Relaxed structures: InSn

In InSn, every In atom was replaced by Zn or Ga. Each began in the structure of InSn, and the atoms and the lattice relaxed within its symmetry.

InSn (C2/m), relaxed in PBEsol (our DFT code):
{"group": "C2/m", "cell": {"a": 5.764, "b": 3.315, "c": 5.798, "beta": 109.65}, "sites": [["In", "2a", 0, 0, 0], ["Sn", "2d", 0, 0.5, 0.5]]}

InSn (C2/m), relaxed in TM (VASP):
{"group": "C2/m", "cell": {"a": 5.706, "b": 3.295, "c": 5.73, "beta": 109.14}, "sites": [["In", "2a", 0, 0, 0], ["Sn", "2d", 0, 0.5, 0.5]]}

InSn (C2/m), relaxed in r2SCAN (VASP):
{"group": "C2/m", "cell": {"a": 5.82, "b": 3.348, "c": 5.861, "beta": 109.58}, "sites": [["In", "2a", 0, 0, 0], ["Sn", "2d", 0, 0.5, 0.5]]}

InSn (C2/m), relaxed in HSE06 (our DFT code):
{"group": "C2/m", "cell": {"a": 6.087, "b": 3.248, "c": 6.036, "beta": 114.98}, "sites": [["In", "2a", 0, 0, 0], ["Sn", "2d", 0, 0.5, 0.5]]}

InSn (C2/m), relaxed in WC (SIESTA):
{"group": "C2/m", "cell": {"a": 5.794, "b": 3.337, "c": 5.812, "beta": 109.46}, "sites": [["In", "2a", 0, 0, 0], ["Sn", "2d", 0, 0.5, 0.5]]}

ZnSn (C2/m), unstable to distortion according to a learned potential, relaxed in PBEsol (our DFT code):
{"group": "C2/m", "cell": {"a": 6.084, "b": 3.534, "c": 4.422, "beta": 116.89}, "sites": [["Sn", "2d", 0, 0.5, 0.5], ["Zn", "2a", 0, 0, 0]]}

ZnSn (C2/m), unstable to distortion according to a learned potential, relaxed in TM (VASP):
{"group": "C2/m", "cell": {"a": 5.966, "b": 3.432, "c": 4.475, "beta": 116.19}, "sites": [["Sn", "2d", 0, 0.5, 0.5], ["Zn", "2a", 0, 0, 0]]}

ZnSn (C2/m), unstable to distortion according to a learned potential, relaxed in r2SCAN (VASP):
{"group": "C2/m", "cell": {"a": 6.189, "b": 3.571, "c": 4.434, "beta": 117.48}, "sites": [["Sn", "2d", 0, 0.5, 0.5], ["Zn", "2a", 0, 0, 0]]}

ZnSn (C2/m), unstable to distortion according to a learned potential, relaxed in HSE06 (our DFT code):
{"group": "C2/m", "cell": {"a": 6.032, "b": 3.546, "c": 4.532, "beta": 115.26}, "sites": [["Sn", "2d", 0, 0.5, 0.5], ["Zn", "2a", 0, 0, 0]]}

ZnSn (C2/m), unstable to distortion according to a learned potential, relaxed in WC (SIESTA):
{"group": "C2/m", "cell": {"a": 5.939, "b": 3.508, "c": 4.508, "beta": 115.15}, "sites": [["Sn", "2d", 0, 0.5, 0.5], ["Zn", "2a", 0, 0, 0]]}

GaSn (C2/m), unstable to distortion according to a learned potential, relaxed in PBEsol (our DFT code):
{"group": "C2/m", "cell": {"a": 5.748, "b": 3.203, "c": 5.419, "beta": 114.3}, "sites": [["Ga", "2a", 0, 0, 0], ["Sn", "2d", 0, 0.5, 0.5]]}

GaSn (C2/m), unstable to distortion according to a learned potential, relaxed in TM (VASP):
{"group": "C2/m", "cell": {"a": 5.699, "b": 3.152, "c": 5.39, "beta": 114.16}, "sites": [["Ga", "2a", 0, 0, 0], ["Sn", "2d", 0, 0.5, 0.5]]}

GaSn (C2/m), unstable to distortion according to a learned potential, relaxed in HSE06 (our DFT code) (doubtful: it relaxed to a cell whose proportions differ from the given one's by over 8%):
{"group": "C2/m", "cell": {"a": 6.013, "b": 3.369, "c": 5.084, "beta": 113.98}, "sites": [["Ga", "2a", 0, 0, 0], ["Sn", "2d", 0, 0.5, 0.5]]}

GaSn (C2/m), unstable to distortion according to a learned potential, relaxed in WC (SIESTA):
{"group": "C2/m", "cell": {"a": 5.837, "b": 3.221, "c": 5.42, "beta": 114.45}, "sites": [["Ga", "2a", 0, 0, 0], ["Sn", "2d", 0, 0.5, 0.5]]}
